Relaxed structures: MoS2

One point defect at a time was put into strained MoS2: S vacancy; Mo vacancy. The perfect cell has 24 atoms. Its lattice was held, and the atoms relaxed.

A neutral S vacancy in MoS2 (P63/mmc), under +1.5% of biaxial strain in the (0001) plane, 24-atom cell, relaxed in PBE+D3(BJ) (VASP):
{"group": "P3m1", "cell": {"a": 6.39, "c": 12.007}, "sites": [["Mo", "1a", 0, 0, 0.2507], ["Mo", "1c", "2/3", "1/3", 0.7499], ["Mo", "3d", 0.0001, 0.5, 0.2509], ["Mo", "3d", 0.1648, 0.3297, 0.7491], ["S", "1a", 0, 0, 0.8758], ["S", "1c", "2/3", "1/3", 0.1218], ["S", "1c", "2/3", "1/3", 0.3799], ["S", "3d", 0.0065, 0.5032, 0.8779], ["S", "3d", 0.1664, 0.3328, 0.3799], ["S", "3d", 0.1667, 0.3333, 0.1216], ["S", "3d", 0.5014, 0.0027, 0.6209]]}

A neutral Mo vacancy in MoS2 (P63/mmc), under +1.5% of biaxial strain in the (0001) plane, 24-atom cell, spin-polarized, relaxed in PBE+D3(BJ) (VASP):
{"group": "P-6m2", "cell": {"a": 6.39, "c": 12.007}, "sites": [["Mo", "1f", "2/3", "1/3", 0.5], ["Mo", "3j", 0.0074, 0.5037, 0], ["Mo", "3k", 0.1667, 0.3334, 0.5], ["S", "2g", 0, 0, 0.371], ["S", "2i", "2/3", "1/3", 0.1274], ["S", "6n", 0, 0.5, 0.3709], ["S", "6n", 0.1688, 0.3376, 0.1275]]}
